Relaxed structures: Hf3TiO8

In Hf3TiO8, every Ti atom was replaced by V, Zr, Nb or Sn. Each began in the structure of Hf3TiO8, and the atoms and the lattice relaxed within its symmetry.

Hf3TiO8 (P-4m2), unstable to distortion according to a learned potential, relaxed in PBE:
{"group": "P-4m2", "cell": {"a": 3.557, "c": 10.521}, "sites": [["Hf", "1d", 0, 0, 0.5], ["Hf", "2f", 0.5, 0.5, 0.2463], ["O", "2g", 0, 0.5, 0.0841], ["O", "2g", 0, 0.5, 0.3421], ["O", "2g", 0, 0.5, 0.5959], ["O", "2g", 0, 0.5, 0.8477], ["Ti", "1a", 0, 0, 0]]}

Hf3VO8 (P-4m2), spin-polarized, unstable to distortion according to a learned potential, relaxed in PBE:
{"group": "P-4m2", "cell": {"a": 3.546, "c": 10.443}, "sites": [["Hf", "1d", 0, 0, 0.5], ["Hf", "2f", 0.5, 0.5, 0.2447], ["O", "2g", 0, 0.5, 0.0852], ["O", "2g", 0, 0.5, 0.3425], ["O", "2g", 0, 0.5, 0.5977], ["O", "2g", 0, 0.5, 0.8517], ["V", "1a", 0, 0, 0]]}

Hf3ZrO8 (P-4m2), relaxed in PBE:
{"group": "P-4m2", "cell": {"a": 3.608, "c": 10.538}, "sites": [["Hf", "1d", 0, 0, 0.5], ["Hf", "2f", 0.5, 0.5, 0.2503], ["O", "2g", 0, 0.5, 0.0972], ["O", "2g", 0, 0.5, 0.3467], ["O", "2g", 0, 0.5, 0.5964], ["O", "2g", 0, 0.5, 0.8459], ["Zr", "1a", 0, 0, 0]]}

Hf3SnO8 (P-4m2), unstable to distortion according to a learned potential, relaxed in PBE:
{"group": "P-4m2", "cell": {"a": 3.603, "c": 10.688}, "sites": [["Hf", "1d", 0, 0, 0.5], ["Hf", "2f", 0.5, 0.5, 0.2524], ["O", "2g", 0, 0.5, 0.095], ["O", "2g", 0, 0.5, 0.3453], ["O", "2g", 0, 0.5, 0.5932], ["O", "2g", 0, 0.5, 0.8399], ["Sn", "1a", 0, 0, 0]]}

Hf3SnO8 (P-4m2), held on the lattice of Hf3TiO8, relaxed in PBE:
{"group": "P-4m2", "cell": {"a": 3.557, "c": 10.521}, "sites": [["Hf", "1d", 0, 0, 0.5], ["Hf", "2f", 0.5, 0.5, 0.2521], ["O", "2g", 0, 0.5, 0.0976], ["O", "2g", 0, 0.5, 0.3485], ["O", "2g", 0, 0.5, 0.5968], ["O", "2g", 0, 0.5, 0.8438], ["Sn", "1a", 0, 0, 0]]}
